Relaxed structures: Ti5Al2C3

The amount of In in Ti5Al2C3 was varied, by putting it in place of one Al atom in cells of 30 and 20 atoms. In each cell the atoms and the lattice relaxed.

In substituting for Al in Ti5Al2C3 (R-3m), 16.7% In, relaxed in LDA:
30
Lattice="4.5459 -2.6245 0 -4.5459 -2.6245 0 0 1.7497 -16.0007" pbc="T T T"
C -0.002 -3.498 -15.973
C -1.515 -0.878 -15.973
C 1.518 -0.873 -15.973
Ti -1.515 -2.625 -14.848
Ti 1.515 -2.625 -14.843
Ti 0 0 -14.843
Al -3.029 -1.75 -12.603
Al -0.001 -1.75 -12.603
Al 3.031 -1.748 -12.603
Ti -1.515 -2.625 -10.346
Ti 1.516 -2.624 -10.346
Ti 0 0 -10.346
C 0 -3.499 -9.29
C -1.515 -0.875 -9.29
C 1.515 -0.875 -9.29
Ti -3.031 -1.75 -8.022
Ti 0 -1.75 -8.022
Ti 3.031 -1.75 -8.019
C -1.515 -2.627 -6.748
C 1.518 -2.623 -6.748
C -0.003 0.002 -6.748
Ti 0.009 -3.494 -5.698
Ti -1.515 -0.884 -5.698
Ti 1.507 -0.87 -5.698
Al -3.031 -1.75 -3.388
Al 0 -1.75 -3.388
In 3.031 -1.75 -3.389
Ti 0.009 -3.494 -1.091
Ti -1.515 -0.885 -1.091
Ti 1.506 -0.869 -1.091

In substituting for Al in Ti5Al2C3 (R-3m), 25% In, relaxed in LDA:
20
Lattice="-3.0365 0 0 1.5183 -2.6297 0 0 1.7531 32.0131" pbc="T T T"
Ti 0 -1.753 1.1
Al -1.518 -0.877 3.337
Ti 0 -1.753 5.587
C 0 0 6.642
Ti -1.518 -0.877 7.907
C 0 -1.753 9.182
Ti 0 0 10.222
In -1.518 -0.877 12.617
Ti 0 0 15.002
C -1.518 0.877 16.107
Ti -1.518 -0.877 17.239
Al 0 0 19.474
Ti -1.518 -0.877 21.726
C -1.518 0.877 22.781
Ti 0 0 24.049
C -1.518 -0.877 25.319
Ti -1.518 0.877 26.373
Al 0 0 28.625
Ti -1.518 0.877 30.861
C -1.518 -0.877 31.987
